Relaxed structures: WMo

Films of WMo with (010) faces were cut to different thicknesses. Each has the bulk's composition, and bare surfaces. Indices refer to the conventional cell of the ordered crystal (Cmmm). On the cubic axes of the simpler crystal in which Mo and W aren't told apart, (010) is of the type {110}. The in-plane lattice was held at the bulk's, and all atoms relaxed.

The (010) surface of WMo (Cmmm), 6.8 Å film, relaxed in PBE (GPAW):
6
Lattice="3.1718 0 0 0 4.4714 0 0 0 17.5011" pbc="T T F"
Mo 1.586 0 6.58
W 0 2.236 6.579
Mo 0 0 8.751
W 1.586 2.236 8.751
Mo 1.586 0 10.921
W 0 2.236 10.922

The (010) surface of WMo (Cmmm), 11.3 Å film, relaxed in PBE (GPAW):
10
Lattice="3.1718 0 0 0 4.4714 0 0 0 22.0023" pbc="T T F"
Mo 1.586 0 6.588
W 0 2.236 6.598
Mo 0 0 8.744
W 1.586 2.236 8.752
Mo 1.586 0 11.001
W 0 2.236 11.001
W 1.586 2.236 13.25
Mo 0 0 13.258
Mo 1.586 0 15.415
W 0 2.236 15.404
